Relaxed structures: Mg2Zn5O7

One point defect at a time was put into Mg2Zn5O7: O vacancy (site 4 of 7); O vacancy (site 5 of 7). The perfect cell has 28 atoms. Its lattice was held, and the atoms relaxed.

Mg2Zn5O7 (Cm), relaxed in HSE06:
{"group": "Cm", "cell": {"a": 14.015, "b": 3.237, "c": 7.904, "beta": 111.76}, "sites": [["Mg", "2a", 0.0714, 0.5, 0.7134], ["Mg", "2a", 0.2146, 0.5, 0.1432], ["O", "2a", 0.0002, 0, 0.25], ["O", "2a", 0.0728, 0.5, 0.9634], ["O", "2a", 0.1418, 0, 0.6798], ["O", "2a", 0.214, 0.5, 0.3914], ["O", "2a", 0.2844, 0, 0.1076], ["O", "2a", 0.3573, 0.5, 0.8217], ["O", "2a", 0.4292, 0, 0.5362], ["Zn", "2a", 0.0008, 0, 0.9999], ["Zn", "2a", 0.1435, 0, 0.4312], ["Zn", "2a", 0.2856, 0, 0.8576], ["Zn", "2a", 0.3566, 0.5, 0.5705], ["Zn", "2a", 0.4278, 0, 0.2842]]}

Mg2Zn5O7 (Cm), relaxed in r2SCAN:
{"group": "Cm", "cell": {"a": 13.965, "b": 3.231, "c": 7.883, "beta": 111.71}, "sites": [["Mg", "2a", 0.0713, 0.5, 0.7133], ["Mg", "2a", 0.2147, 0.5, 0.1432], ["O", "2a", 0.0003, 0, 0.2503], ["O", "2a", 0.0725, 0.5, 0.9635], ["O", "2a", 0.142, 0, 0.68], ["O", "2a", 0.2139, 0.5, 0.3917], ["O", "2a", 0.2846, 0, 0.1073], ["O", "2a", 0.3574, 0.5, 0.8215], ["O", "2a", 0.4288, 0, 0.5357], ["Zn", "2a", 0.0008, 0, 0.0002], ["Zn", "2a", 0.1436, 0, 0.4316], ["Zn", "2a", 0.2859, 0, 0.8574], ["Zn", "2a", 0.3564, 0.5, 0.5703], ["Zn", "2a", 0.4278, 0, 0.284]]}

A neutral O vacancy (site 4 of 7) in Mg2Zn5O7 (Cm), 28-atom cell, relaxed in HSE06:
27
Lattice="0 -6.4742 0 -7.0073 -1.6186 -0.0097 2.9404 3.2371 -7.3372" pbc="T T T"
Zn 2.931 -3.238 -7.333
O 1.797 -1.619 -7.066
O 1.808 1.619 -7.074
Zn -1.479 -3.244 -6.294
Zn -1.472 0.008 -6.287
O -2.587 -1.617 -6.057
O -2.592 -4.856 -6.025
Mg 1.114 -1.63 -5.198
Mg 1.133 1.63 -5.223
O 0.01 -3.245 -4.982
O 0.03 0.008 -4.979
Zn -3.301 -1.621 -4.198
Zn -3.133 -4.853 -4.081
O -4.386 -3.269 -3.93
O -4.377 0.033 -3.939
Zn -0.845 -3.366 -3.187
Zn -0.832 0.119 -3.184
O -1.817 -1.618 -2.891
Zn -5.175 -6.47 -2.12
Zn -5.21 -3.242 -2.12
O 0.676 -3.254 -1.871
O 0.687 0.016 -1.864
Mg -2.58 -1.62 -1.074
Mg -2.623 -4.852 -1.002
O -3.677 -6.476 -0.813
O -3.693 -3.234 -0.816
Zn -0.017 -3.235 -0.012

A neutral O vacancy (site 4 of 7) in Mg2Zn5O7 (Cm), 28-atom cell, relaxed in PBEsol:
27
Lattice="0 -6.4669 0 -6.971 -1.6167 -0.0149 2.9197 3.2335 -7.3201" pbc="T T T"
Zn 2.918 -3.233 -7.316
O 1.788 -1.618 -7.053
O 1.804 1.619 -7.063
Zn -1.479 -3.24 -6.281
Zn -1.47 0.008 -6.273
O -2.584 -4.85 -6.005
O -2.58 -1.615 -6.048
Mg 1.109 -1.631 -5.177
Mg 1.137 1.631 -5.205
O -0.003 -3.245 -4.967
O 0.023 0.012 -4.963
Zn -3.282 -1.621 -4.19
Zn -3.073 -4.847 -4.048
O -4.345 -3.276 -3.912
O -4.33 0.044 -3.922
Zn -0.87 -3.389 -3.19
Zn -0.853 0.143 -3.186
O -1.796 -1.617 -2.898
Zn -5.155 -6.461 -2.12
Zn -5.202 -3.24 -2.121
O 0.654 -3.255 -1.882
O 0.668 0.02 -1.871
Mg -2.571 -1.619 -1.08
Mg -2.609 -4.844 -1.021
O -3.672 -6.468 -0.813
O -3.694 -3.229 -0.819
Zn -0.015 -3.233 -0.017

A neutral O vacancy (site 4 of 7) in Mg2Zn5O7 (Cm), 28-atom cell, relaxed in r2SCAN:
27
Lattice="0 -6.4614 0 -6.9823 -1.6153 -0.0115 2.9279 3.2307 -7.3191" pbc="T T T"
Zn 2.925 -3.23 -7.313
O 1.804 1.617 -7.06
O 1.789 -1.616 -7.048
Zn -1.476 -3.238 -6.28
Zn -1.467 0.009 -6.271
O -2.585 -4.846 -6.003
O -2.579 -1.614 -6.045
Mg 1.112 -1.629 -5.177
Mg 1.139 1.63 -5.207
O 0.005 -3.242 -4.966
O 0.03 0.011 -4.962
Zn -3.287 -1.619 -4.189
Zn -3.08 -4.843 -4.045
O -4.357 -3.272 -3.916
O -4.344 0.042 -3.926
Zn -0.868 -3.388 -3.186
Zn -0.853 0.145 -3.182
O -1.801 -1.615 -2.891
Zn -5.161 -6.457 -2.119
Zn -5.209 -3.236 -2.12
O 0.659 -3.252 -1.878
O 0.672 0.02 -1.868
Mg -2.573 -1.618 -1.077
Mg -2.615 -4.84 -1.008
O -3.67 -6.463 -0.814
O -3.692 -3.226 -0.819
Zn -0.014 -3.23 -0.016

A neutral O vacancy (site 5 of 7) in Mg2Zn5O7 (Cm), 28-atom cell, relaxed in HSE06:
27
Lattice="0 -6.4742 0 -7.0073 -1.6186 -0.0097 2.9404 3.2371 -7.3372" pbc="T T T"
O 1.818 -1.638 -7.104
O 1.834 1.641 -7.094
Zn -1.5 -3.242 -6.299
Zn -1.486 0.006 -6.272
O -2.633 -4.858 -6.052
O -2.6 -1.616 -6.019
Mg 1.117 -1.624 -5.245
Mg 1.114 1.626 -5.247
O 0.012 -3.237 -5.009
O 0.025 0.002 -4.966
Zn -3.33 -4.866 -4.175
Zn -3.302 -1.608 -4.163
O -4.443 -3.226 -3.904
O -4.458 -0.011 -3.905
Zn -0.727 -3.24 -3.175
Zn -0.609 0.006 -3.067
O -1.82 -4.878 -2.881
O -1.8 -1.593 -2.868
Zn -5.259 -6.588 -2.072
Zn -5.238 -3.139 -2.068
O -6.253 -4.855 -1.849
Mg -2.621 -4.863 -1.073
Mg -2.589 -1.612 -1.061
O -3.717 -6.489 -0.814
O -3.699 -3.224 -0.799
Zn 0.042 0.004 -0.153
Zn -0.008 -3.239 -0.006

A neutral O vacancy (site 5 of 7) in Mg2Zn5O7 (Cm), 28-atom cell, relaxed in PBEsol:
27
Lattice="0 -6.4669 0 -6.971 -1.6167 -0.0149 2.9197 3.2335 -7.3201" pbc="T T T"
O 1.814 -1.644 -7.105
O 1.838 1.649 -7.091
Zn -1.509 -3.242 -6.283
Zn -1.489 0.01 -6.245
O -2.642 -4.853 -6.045
O -2.599 -1.613 -6.005
Mg 1.119 -1.623 -5.235
Mg 1.116 1.626 -5.238
O 0.002 -3.233 -5.005
O 0.021 0.002 -4.948
Zn -3.314 -4.864 -4.163
Zn -3.277 -1.602 -4.148
O -4.411 -3.219 -3.877
O -4.435 -0.014 -3.877
Zn -0.724 -3.237 -3.174
Zn -0.567 0.009 -3.036
O -1.799 -4.88 -2.885
O -1.772 -1.581 -2.868
Zn -5.268 -6.615 -2.063
Zn -5.239 -3.109 -2.058
O -6.218 -4.85 -1.857
Mg -2.626 -4.859 -1.081
Mg -2.582 -1.609 -1.064
O -3.727 -6.487 -0.817
O -3.703 -3.215 -0.793
Zn 0.062 0.006 -0.204
Zn -0.005 -3.236 -0.015

A neutral O vacancy (site 5 of 7) in Mg2Zn5O7 (Cm), 28-atom cell, relaxed in r2SCAN:
27
Lattice="0 -6.4614 0 -6.9823 -1.6153 -0.0115 2.9279 3.2307 -7.3191" pbc="T T T"
O 1.814 -1.641 -7.099
O 1.837 1.645 -7.086
Zn -1.505 -3.238 -6.281
Zn -1.486 0.009 -6.244
O -2.64 -4.848 -6.042
O -2.597 -1.612 -6.002
Mg 1.12 -1.622 -5.236
Mg 1.117 1.625 -5.238
O 0.009 -3.231 -5.002
O 0.027 0.002 -4.947
Zn -3.319 -4.86 -4.161
Zn -3.282 -1.601 -4.147
O -4.423 -3.217 -3.882
O -4.445 -0.014 -3.882
Zn -0.724 -3.234 -3.171
Zn -0.57 0.008 -3.033
O -1.806 -4.875 -2.878
O -1.779 -1.581 -2.861
Zn -5.27 -6.606 -2.062
Zn -5.242 -3.11 -2.057
O -6.226 -4.846 -1.851
Mg -2.626 -4.855 -1.077
Mg -2.583 -1.608 -1.06
O -3.722 -6.481 -0.817
O -3.7 -3.213 -0.794
Zn 0.059 0.006 -0.198
Zn -0.006 -3.233 -0.012
